Crystal record: Ag2FBr (Pmmn)

The starting structure is that of AgBr (Fm-3m), with 1/2 of the Br replaced by F in one ordered arrangement.

VASP relaxed the cell in PBE, with PBE PAW potentials (F, Br, Ag), a 520 eV cutoff, Gaussian smearing of 0.1 eV. A copy was also relaxed with the machine-learned potential PET-MAD-S 1.6.

Computing times, on virtual CPUs of a shared server
Method | k-points | One run
PBE (VASP) | 7×5×4 | 4 min on 1 CPU
PET-MAD-S 1.6 | n/a | under 1 s on 1 CPU
One run is the wall time to compute the 8-atom cell from scratch, at fixed geometry with those k-points, plus any analysis of its bands, orbitals and charges, which differs between methods.

A machine-learned potential finds that this structure, once disturbed, distorts and gains at least 19 meV per atom. The formation energy's elemental references include the Br2 molecule.

The crystal is orthorhombic (Pmmn). Its primitive cell in extended XYZ format, in Å:
8
Lattice="3.9027 0 0 0 5.4851 0 0 0 7.4648" pbc="T T T"
F 0 2.743 0.9
F 1.951 0 6.565
Br 0 2.743 4.854
Br 1.951 0 2.611
Ag 0 0 4.919
Ag 1.951 2.743 2.546
Ag 0 0 0.574
Ag 1.951 2.743 6.891

At 0 K, PET-MAD-S 1.6 finds it unstable, with imaginary vibration at the zone centre (down to 29i cm⁻¹).

Method | Band gap (eV) | Formation energy (eV/atom) | Volume per atom (Å³)
PBE | 0.02 | −0.675 | 19.97
PET-MAD-S 1.6 | n/a | −0.846 | 19.32